Ti5Cd3 (Cmmm)

This crystal was modelled from Ti5In3 (Cmmm) by replacing In by Cd.

Method
PBEsol: plane-wave DFT (VASP), gave the structure
PET-OMat-S: machine-learned potential, relaxed for itself
r2SCAN: meta-GGA DFT (VASP), at the PBEsol geometry

Computing times, on virtual CPUs of a shared AMD EPYC server
Method | k-points | One run
PBEsol (VASP) | 7×7×9 | 3.3 min on 2 CPUs
r2SCAN (VASP) | 7×7×9 | 4 min on 4 CPUs
PET-OMat-S | n/a | under 1 s on 1 CPU
One run is the wall time to compute the 8-atom cell from scratch, at fixed geometry with those k-points, plus any analysis of its bands, orbitals and charges, which differs between methods.

The density of states is a broadened average over interpolated bands, and can be 20% or more from the value at the Fermi level itself. A review of the runs doubts the density of states from PBEsol (VASP) and r2SCAN (VASP), as the average over energy may be far from the value at the Fermi level itself, and can even change the other way.

Structure
The crystal is orthorhombic (Cmmm). Its primitive cell in JSON:
{"lattice_angstrom": [[4.1142, -4.1534, 0.0], [4.1142, 4.1534, 0.0], [0.0, 0.0, 4.1047]], "species": ["Ti", "Ti", "Ti", "Ti", "Ti", "Cd", "Cd", "Cd"], "fractional": [[0.0, 0.0, 0.0], [0.0, 0.5, 0.0], [0.5, 0.0, 0.0], [0.7633, 0.2367, 0.5], [0.2367, 0.7633, 0.5], [0.5, 0.5, 0.0], [0.2526, 0.2526, 0.5], [0.7474, 0.7474, 0.5]]}

Properties
Formation energy (eV/atom): PBEsol gives 0.023, PET-OMat-S gives 0.055
Volume per atom (Å³): PBEsol gives 17.54, PET-OMat-S gives 18.50
Bulk modulus (GPa): PET-OMat-S gives 89
Density of states at E_F (states/eV per atom): PBEsol gives 1.23, r2SCAN gives 1.05

It has no band gap in PBEsol, and the states at the Fermi level are mainly Ti d.

Stability
At 0 K, PET-OMat-S finds no imaginary vibration in a supercell of 64 atoms. In PBEsol it is unstable against its elements.